Relaxed structures: Mg3Zr4

Films of Mg3Zr4 with (0001) faces were cut to different thicknesses. Each has the bulk's composition, and bare surfaces. The in-plane lattice was held at the bulk's, and all atoms relaxed.

Mg3Zr4 (P63/m), relaxed in r2SCAN+rVV10:
{"group": "P6_3/m", "cell": {"a": 8.539, "c": 4.991}, "sites": [["Mg", "6h", 0.0476, 0.2365, 0.25], ["Zr", "2c", "1/3", "2/3", 0.25], ["Zr", "6h", 0.0995, 0.4743, 0.75]]}

The (0001) surface of Mg3Zr4 (P63/m), 5.0 Å film, relaxed in r2SCAN:
14
Lattice="8.5627 0 0 -4.2814 7.4155 0 0 0 15.4839" pbc="T T F"
Mg -0.599 1.736 6.391
Zr 0 4.944 6.432
Mg 3.077 6.029 6.391
Mg -2.478 7.066 6.391
Zr 4.848 0.786 6.709
Zr 2.538 2.824 6.709
Zr 5.458 3.805 6.709
Zr -1.177 3.61 8.775
Zr 1.743 4.591 8.775
Zr -0.566 6.629 8.775
Mg 6.76 0.35 9.093
Mg 1.204 1.387 9.093
Zr 4.281 2.472 9.052
Mg 4.88 5.679 9.093

The (0001) surface of Mg3Zr4 (P63/m), 5.0 Å film, relaxed in PBEsol:
14
Lattice="8.4586 0 0 -4.2293 7.3254 0 0 0 15.4839" pbc="T T F"
Mg -0.596 1.726 6.375
Mg 3.033 5.947 6.375
Mg -2.437 6.979 6.375
Zr 0 4.884 6.463
Zr 4.794 0.774 6.715
Zr 2.503 2.787 6.715
Zr 5.392 3.765 6.715
Zr -1.162 3.561 8.769
Zr 1.727 4.538 8.769
Zr -0.564 6.552 8.769
Zr 4.229 2.442 9.021
Mg 6.666 0.347 9.109
Mg 1.196 1.379 9.109
Mg 4.825 5.6 9.109

The (0001) surface of Mg3Zr4 (P63/m), 5.0 Å film, relaxed in r2SCAN+rVV10:
14
Lattice="8.5391 0 0 -4.2695 7.395 0 0 0 15.4839" pbc="T T F"
Mg -0.596 1.731 6.387
Zr 0 4.93 6.432
Mg 3.069 6.014 6.387
Mg -2.473 7.046 6.387
Zr 4.837 0.782 6.709
Zr 2.529 2.815 6.709
Zr 5.443 3.798 6.709
Zr -1.174 3.597 8.775
Zr 1.741 4.58 8.775
Zr -0.567 6.613 8.775
Mg 6.742 0.35 9.097
Mg 1.201 1.381 9.097
Zr 4.27 2.465 9.052
Mg 4.865 5.664 9.097

The (0001) surface of Mg3Zr4 (P63/m), 7.5 Å film, relaxed in r2SCAN:
21
Lattice="8.5627 0 0 -4.2814 7.4155 0 0 0 17.9678" pbc="T T F"
Mg -0.598 1.754 6.375
Mg 3.062 6.02 6.375
Mg -2.463 7.057 6.375
Zr 0 4.944 6.52
Zr 4.806 0.743 6.633
Zr 2.522 2.882 6.633
Zr 5.517 3.791 6.633
Mg 6.767 0.404 8.984
Mg 1.248 1.353 8.984
Zr 4.281 2.472 8.984
Zr -1.06 3.522 8.984
Zr 1.762 4.736 8.984
Mg 4.829 5.658 8.984
Zr -0.701 6.573 8.984
Zr 4.806 0.743 11.335
Zr 2.522 2.882 11.335
Zr 5.517 3.791 11.335
Zr 0 4.944 11.447
Mg -0.598 1.754 11.593
Mg 3.062 6.02 11.593
Mg -2.463 7.057 11.593

The (0001) surface of Mg3Zr4 (P63/m), 7.5 Å film, relaxed in PBEsol:
21
Lattice="8.4586 0 0 -4.2293 7.3254 0 0 0 17.9678" pbc="T T F"
Mg -0.593 1.741 6.359
Mg 3.018 5.942 6.359
Mg -2.425 6.969 6.359
Zr 0 4.884 6.562
Zr 4.738 0.732 6.657
Zr 2.495 2.856 6.657
Zr 5.455 3.737 6.657
Mg 6.677 0.401 8.984
Mg 1.238 1.342 8.984
Zr 4.229 2.442 8.984
Zr -1.055 3.476 8.984
Zr 1.747 4.674 8.984
Mg 4.772 5.582 8.984
Zr -0.692 6.501 8.984
Zr 4.738 0.732 11.311
Zr 2.495 2.856 11.311
Zr 5.455 3.737 11.311
Zr 0 4.884 11.406
Mg -0.593 1.741 11.609
Mg 3.018 5.942 11.609
Mg -2.425 6.969 11.609

The (0001) surface of Mg3Zr4 (P63/m), 7.5 Å film, relaxed in r2SCAN+rVV10:
21
Lattice="8.5391 0 0 -4.2695 7.395 0 0 0 17.9678" pbc="T T F"
Mg -0.597 1.747 6.371
Mg 3.055 6.004 6.371
Mg -2.458 7.038 6.371
Zr 0 4.93 6.521
Zr 4.793 0.736 6.639
Zr 2.51 2.876 6.639
Zr 5.505 3.783 6.639
Mg 6.751 0.405 8.984
Mg 1.244 1.346 8.984
Zr 4.27 2.465 8.984
Zr -1.052 3.506 8.984
Zr 1.759 4.731 8.984
Mg 4.813 5.644 8.984
Zr -0.707 6.553 8.984
Zr 4.793 0.736 11.329
Zr 2.51 2.876 11.329
Zr 5.505 3.783 11.329
Zr 0 4.93 11.447
Mg -0.597 1.747 11.597
Mg 3.055 6.004 11.597
Mg -2.458 7.038 11.597

The (0001) surface of Mg3Zr4 (P63/m), 9.9 Å film, relaxed in r2SCAN:
28
Lattice="8.5627 0 0 -4.2814 7.4155 0 0 0 20.4518" pbc="T T F"
Mg -0.601 1.754 6.339
Mg 3.063 6.018 6.339
Mg -2.462 7.059 6.339
Zr 0 4.944 6.49
Zr 4.857 0.766 6.616
Zr 2.516 2.826 6.616
Zr 5.471 3.823 6.616
Zr -1.178 3.531 8.863
Zr 1.812 4.629 8.863
Zr -0.634 6.67 8.863
Mg 6.745 0.356 8.974
Mg 1.217 1.396 8.974
Zr 4.281 2.472 9.008
Mg 4.882 5.664 8.974
Zr 0 4.944 11.444
Mg -0.601 1.752 11.477
Mg 3.065 6.019 11.477
Mg -2.464 7.06 11.477
Zr 4.915 0.745 11.589
Zr 2.469 2.786 11.589
Zr 5.46 3.884 11.589
Zr -1.189 3.592 13.835
Zr 1.765 4.589 13.835
Zr -0.576 6.65 13.835
Zr 4.281 2.472 13.962
Mg 6.744 0.356 14.113
Mg 1.218 1.397 14.113
Mg 4.882 5.662 14.113

The (0001) surface of Mg3Zr4 (P63/m), 9.9 Å film, relaxed in PBEsol:
28
Lattice="8.4586 0 0 -4.2293 7.3254 0 0 0 20.4518" pbc="T T F"
Mg -0.596 1.741 6.333
Mg 3.019 5.938 6.333
Mg -2.423 6.971 6.333
Zr 0 4.884 6.517
Zr 4.79 0.757 6.654
Zr 2.49 2.798 6.654
Zr 5.408 3.77 6.654
Zr -1.165 3.503 8.865
Zr 1.778 4.565 8.865
Zr -0.613 6.582 8.865
Mg 6.657 0.356 8.983
Mg 1.21 1.382 8.983
Zr 4.229 2.442 9.024
Mg 4.822 5.587 8.983
Zr 0 4.884 11.428
Mg -0.592 1.739 11.469
Mg 3.02 5.943 11.469
Mg -2.427 6.969 11.469
Zr 4.842 0.743 11.587
Zr 2.452 2.76 11.587
Zr 5.394 3.822 11.587
Zr -1.178 3.555 13.798
Zr 1.74 4.527 13.798
Zr -0.561 6.568 13.798
Zr 4.229 2.442 13.935
Mg 6.652 0.354 14.118
Mg 1.21 1.387 14.118
Mg 4.826 5.584 14.118

The (0001) surface of Mg3Zr4 (P63/m), 9.9 Å film, relaxed in r2SCAN+rVV10:
28
Lattice="8.5391 0 0 -4.2695 7.395 0 0 0 20.4518" pbc="T T F"
Mg -0.599 1.748 6.34
Mg 3.055 6.002 6.34
Mg -2.456 7.04 6.34
Zr 0 4.93 6.497
Zr 4.843 0.761 6.625
Zr 2.507 2.82 6.625
Zr 5.458 3.814 6.625
Zr -1.173 3.518 8.871
Zr 1.809 4.62 8.871
Zr -0.636 6.652 8.871
Mg 6.729 0.354 8.976
Mg 1.212 1.39 8.976
Zr 4.27 2.465 9.013
Mg 4.868 5.651 8.976
Zr 0 4.93 11.438
Mg -0.598 1.744 11.476
Mg 3.058 6.005 11.476
Mg -2.46 7.041 11.476
Zr 4.906 0.743 11.581
Zr 2.46 2.775 11.581
Zr 5.443 3.877 11.581
Zr -1.188 3.581 13.827
Zr 1.762 4.575 13.827
Zr -0.574 6.634 13.827
Zr 4.27 2.465 13.954
Mg 6.726 0.355 14.112
Mg 1.214 1.393 14.112
Mg 4.869 5.647 14.112

The (0001) surface of Mg3Zr4 (P63/m), 12.4 Å film, relaxed in r2SCAN:
35
Lattice="8.5627 0 0 -4.2814 7.4155 0 0 0 22.9357" pbc="T T F"
Mg -0.604 1.749 6.331
Mg 3.069 6.018 6.331
Mg -2.465 7.064 6.331
Zr 0 4.944 6.492
Zr 4.833 0.762 6.646
Zr 2.525 2.849 6.646
Zr 5.486 3.805 6.646
Zr -1.107 3.515 8.9
Zr 1.791 4.699 8.9
Zr -0.684 6.617 8.9
Mg 6.761 0.374 8.959
Mg 1.225 1.374 8.959
Zr 4.281 2.472 9.041
Mg 4.859 5.668 8.959
Zr 4.896 0.674 11.468
Mg -0.623 1.741 11.468
Zr 2.417 2.839 11.468
Zr 5.531 3.903 11.468
Zr 0 4.944 11.468
Mg 3.085 6.005 11.468
Mg -2.462 7.084 11.468
Zr 4.281 2.472 13.895
Mg 6.761 0.374 13.977
Mg 1.225 1.374 13.977
Zr -1.107 3.515 14.036
Zr 1.791 4.699 14.036
Mg 4.859 5.668 13.977
Zr -0.684 6.617 14.036
Zr 4.833 0.762 16.289
Zr 2.525 2.849 16.289
Zr 5.486 3.805 16.289
Zr 0 4.944 16.444
Mg -0.604 1.749 16.605
Mg 3.069 6.018 16.605
Mg -2.465 7.064 16.605

The (0001) surface of Mg3Zr4 (P63/m), 12.4 Å film, relaxed in PBEsol:
35
Lattice="8.4586 0 0 -4.2293 7.3254 0 0 0 22.9357" pbc="T T F"
Mg -0.599 1.739 6.334
Mg 3.023 5.938 6.334
Mg -2.424 6.975 6.334
Zr 0 4.884 6.536
Zr 4.768 0.747 6.686
Zr 2.492 2.822 6.686
Zr 5.427 3.756 6.686
Zr -1.101 3.482 8.91
Zr 1.764 4.631 8.91
Zr -0.664 6.538 8.91
Mg 6.67 0.373 8.976
Mg 1.217 1.363 8.976
Zr 4.229 2.442 9.044
Mg 4.801 5.59 8.976
Zr 4.808 0.678 11.468
Mg -0.613 1.731 11.468
Zr 2.412 2.823 11.468
Zr 5.468 3.825 11.468
Zr 0 4.884 11.468
Mg 3.036 5.929 11.468
Mg -2.424 6.99 11.468
Zr 4.229 2.442 13.891
Mg 6.67 0.373 13.96
Mg 1.217 1.363 13.96
Zr -1.101 3.482 14.026
Zr 1.764 4.631 14.026
Mg 4.801 5.59 13.96
Zr -0.664 6.538 14.026
Zr 4.768 0.747 16.249
Zr 2.492 2.822 16.249
Zr 5.427 3.756 16.249
Zr 0 4.884 16.4
Mg -0.599 1.739 16.602
Mg 3.023 5.938 16.602
Mg -2.424 6.975 16.602

The (0001) surface of Mg3Zr4 (P63/m), 12.4 Å film, relaxed in r2SCAN+rVV10:
35
Lattice="8.5391 0 0 -4.2695 7.395 0 0 0 22.9357" pbc="T T F"
Mg -0.602 1.744 6.335
Mg 3.06 6.002 6.335
Mg -2.458 7.044 6.335
Zr 0 4.93 6.499
Zr 4.821 0.758 6.657
Zr 2.516 2.841 6.657
Zr 5.472 3.796 6.657
Zr -1.103 3.503 8.907
Zr 1.788 4.688 8.907
Zr -0.684 6.599 8.907
Mg 6.744 0.373 8.964
Mg 1.22 1.368 8.964
Zr 4.27 2.465 9.049
Mg 4.844 5.654 8.964
Zr 4.883 0.671 11.468
Mg -0.621 1.736 11.468
Zr 2.409 2.83 11.468
Zr 5.516 3.893 11.468
Zr 0 4.93 11.468
Mg 3.077 5.989 11.468
Mg -2.456 7.065 11.468
Zr 4.27 2.465 13.886
Mg 6.744 0.373 13.972
Mg 1.22 1.368 13.972
Zr -1.103 3.503 14.028
Zr 1.788 4.688 14.028
Mg 4.844 5.654 13.972
Zr -0.684 6.599 14.028
Zr 4.821 0.758 16.278
Zr 2.516 2.841 16.278
Zr 5.472 3.796 16.278
Zr 0 4.93 16.436
Mg -0.602 1.744 16.601
Mg 3.06 6.002 16.601
Mg -2.458 7.044 16.601
